Relaxed structures: BaAg2GeSSe3

A uniaxial stress strained BaAg2GeSSe3 along [100]. Positive strain is tensile. Indices refer to the conventional cell of the ordered crystal (P1). The atoms and the rest of the lattice relaxed, so that the only stress is the imposed one.

BaAg2GeSSe3 (P1), relaxed in HSE06:
8
Lattice="6.4955 0.016 -0.0304 -1.2194 6.438 -0.0075 -2.7836 -3.057 5.089" pbc="T T T"
Ag 5.22 6.405 -0.035
Se 3.705 0.676 0.543
S 0.547 -0.14 2.435
Ge 2.762 -0.295 2.477
Ba -0.999 2.88 2.487
Se 2.224 3.886 2.507
Se -2.898 0.776 4.429
Ag -0.714 -0.524 4.9

BaAg2GeSSe3 (P1), -2% uniaxial strain along [100], relaxed in HSE06:
8
Lattice="6.3656 0.0037 -0.0204 -1.2073 6.4875 -0.0143 -2.7147 -3.0779 5.1124" pbc="T T T"
Se 3.629 0.684 0.562
S 0.505 -0.172 2.44
Ge 2.713 -0.3 2.504
Ba -0.962 2.884 2.505
Se 2.208 3.937 2.518
Se -2.858 0.793 4.457
Ag -0.688 -0.534 4.907
Ag 2.393 3.36 5.063

BaAg2GeSSe3 (P1), -2% uniaxial strain along [100], relaxed in PBEsol:
8
Lattice="6.2503 -0.0095 0.016 -1.1989 6.3688 -0.0342 -2.6302 -3.0253 5.0189" pbc="T T T"
Se 3.599 0.703 0.549
S 0.449 -0.212 2.396
Ge 2.673 -0.302 2.489
Ba -0.906 2.794 2.49
Se 2.214 3.816 2.455
Se -2.813 0.807 4.429
Ag -0.734 -0.619 4.778
Ag -2.6 -2.958 4.996

BaAg2GeSSe3 (P1), -2% uniaxial strain along [100], relaxed in r2SCAN:
8
Lattice="6.3433 -0.0143 -0.0141 -1.2214 6.4634 -0.0079 -2.6915 -3.0512 5.1075" pbc="T T T"
Se 3.623 0.678 0.558
S 0.49 -0.19 2.437
Ge 2.704 -0.303 2.508
Ba -0.954 2.868 2.514
Se 2.207 3.911 2.526
Se -2.857 0.815 4.464
Ag -0.765 -0.613 4.905
Ag -2.662 -2.999 5.095

BaAg2GeSSe3 (P1), -1% uniaxial strain along [100], relaxed in HSE06:
8
Lattice="6.4309 0.0098 -0.0244 -1.2132 6.4619 -0.0124 -2.7489 -3.0682 5.1004" pbc="T T T"
Se 3.667 0.679 0.552
S 0.526 -0.156 2.438
Ge 2.738 -0.298 2.491
Ba -0.981 2.882 2.494
Se 2.217 3.91 2.512
Se -2.876 0.784 4.442
Ag -0.698 -0.527 4.904
Ag 2.412 3.349 5.058

BaAg2GeSSe3 (P1), -1% uniaxial strain along [100], relaxed in PBEsol:
8
Lattice="6.3144 -0.0063 0.0091 -1.2072 6.3382 -0.0294 -2.6653 -3.0099 5.0125" pbc="T T T"
Se 3.638 0.689 0.536
S 0.469 -0.188 2.4
Ge 2.696 -0.301 2.476
Ba -0.936 2.797 2.475
Se 2.211 3.781 2.458
Se -2.826 0.801 4.415
Ag -0.744 -0.615 4.784
Ag -2.635 -2.942 5.001

BaAg2GeSSe3 (P1), -1% uniaxial strain along [100], relaxed in r2SCAN:
8
Lattice="6.4083 -0.0091 -0.0198 -1.2278 6.4362 -0.0038 -2.7266 -3.0388 5.0972" pbc="T T T"
Se 3.663 0.674 0.548
S 0.511 -0.17 2.435
Ge 2.729 -0.301 2.494
Ba -0.975 2.868 2.504
Se 2.212 3.881 2.523
Se -2.876 0.806 4.451
Ag -0.779 -0.611 4.904
Ag -2.698 -2.985 5.092

BaAg2GeSSe3 (P1), +1% uniaxial strain along [100], relaxed in HSE06:
8
Lattice="6.561 0.0181 -0.041 -1.2299 6.4158 0.0022 -2.8202 -3.0414 5.0809" pbc="T T T"
Ag 5.284 6.397 -0.03
Se 3.742 0.675 0.532
S 0.566 -0.127 2.43
Ge 2.785 -0.292 2.462
Ba -1.019 2.879 2.483
Se 2.226 3.864 2.507
Se -2.922 0.774 4.421
Ag -0.742 -0.526 4.902

BaAg2GeSSe3 (P1), +1% uniaxial strain along [100], relaxed in PBEsol:
8
Lattice="6.442 0.0058 -0.0074 -1.2194 6.2771 -0.0211 -2.738 -2.9831 5" pbc="T T T"
Ag 0.035 0.071 0.01
Se 3.713 0.667 0.509
Ge 2.741 -0.296 2.447
S 0.508 -0.139 2.406
Ba -0.991 2.8 2.445
Se 2.206 3.715 2.462
Se -2.853 0.785 4.388
Ag -0.767 -0.61 4.793

BaAg2GeSSe3 (P1), +1% uniaxial strain along [100], relaxed in r2SCAN:
8
Lattice="6.5379 0.0008 -0.0372 -1.2424 6.3854 0.0062 -2.7994 -3.0144 5.0808" pbc="T T T"
Ag 0.033 0.06 0.008
Se 3.736 0.666 0.527
S 0.551 -0.134 2.431
Ge 2.776 -0.295 2.465
Ba -1.019 2.866 2.487
Se 2.218 3.829 2.517
Se -2.916 0.792 4.429
Ag -0.814 -0.607 4.904

BaAg2GeSSe3 (P1), +2% uniaxial strain along [100], relaxed in HSE06:
8
Lattice="6.6254 0.0165 -0.0571 -1.2434 6.3944 0.014 -2.8594 -3.0237 5.0783" pbc="T T T"
Ag 5.353 6.392 -0.029
Se 3.773 0.672 0.519
Ge 2.804 -0.289 2.447
S 0.582 -0.115 2.425
Ba -1.041 2.879 2.481
Se 2.223 3.843 2.511
Se -2.947 0.775 4.417
Ag -0.78 -0.534 4.908

BaAg2GeSSe3 (P1), +2% uniaxial strain along [100], relaxed in PBEsol:
8
Lattice="6.5052 0.0126 -0.0146 -1.2245 6.2497 -0.0173 -2.7739 -2.9719 4.9928" pbc="T T T"
Ag 0.04 0.073 0.017
Se 3.75 0.659 0.496
Ge 2.764 -0.293 2.433
S 0.528 -0.118 2.407
Ba -1.016 2.798 2.432
Se 2.206 3.686 2.461
Se -2.87 0.776 4.375
Ag -0.78 -0.607 4.801

BaAg2GeSSe3 (P1), +2% uniaxial strain along [100], relaxed in r2SCAN:
8
Lattice="6.6021 0.004 -0.047 -1.251 6.3613 0.0126 -2.8359 -3.0012 5.0751" pbc="T T T"
Ag 0.039 0.063 0.013
Se 3.771 0.663 0.515
S 0.571 -0.118 2.427
Ge 2.798 -0.293 2.451
Ba -1.041 2.865 2.481
Se 2.221 3.804 2.515
Se -2.938 0.786 4.421
Ag -0.836 -0.604 4.913

BaAg2GeSSe3 (P1), +2% uniaxial strain along [100], other dimensions held, relaxed in HSE06:
8
Lattice="6.6259 0.0155 -0.0325 -1.245 6.4378 -0.0065 -2.8395 -3.0561 5.0903" pbc="T T T"
Ag 5.35 6.428 -0.027
Se 3.771 0.679 0.537
S 0.591 -0.129 2.432
Ge 2.815 -0.298 2.468
Ba -1.03 2.891 2.479
Se 2.237 3.875 2.518
Se -2.933 0.768 4.415
Ag -0.761 -0.55 4.921

BaAg2GeSSe3 (P1), +2% uniaxial strain along [100], other dimensions held, relaxed in PBEsol:
8
Lattice="6.5058 -0.0017 0.0001 -1.2389 6.3061 -0.0256 -2.7557 -2.9953 5.0076" pbc="T T T"
Ag 0.041 0.071 0.015
Se 3.74 0.67 0.51
Ge 2.772 -0.304 2.449
S 0.534 -0.14 2.409
Ba -1.006 2.819 2.437
Se 2.214 3.729 2.477
Se -2.861 0.784 4.377
Ag -0.782 -0.623 4.823

BaAg2GeSSe3 (P1), +2% uniaxial strain along [100], other dimensions held, relaxed in r2SCAN:
8
Lattice="6.6026 -0.0044 -0.0296 -1.2598 6.4096 0.0012 -2.8183 -3.026 5.0901" pbc="T T T"
Ag 0.043 0.064 0.011
Se 3.765 0.671 0.533
S 0.576 -0.135 2.433
Ge 2.806 -0.301 2.471
Ba -1.032 2.881 2.486
Se 2.228 3.842 2.531
Se -2.927 0.789 4.425
Ag -0.83 -0.624 4.924
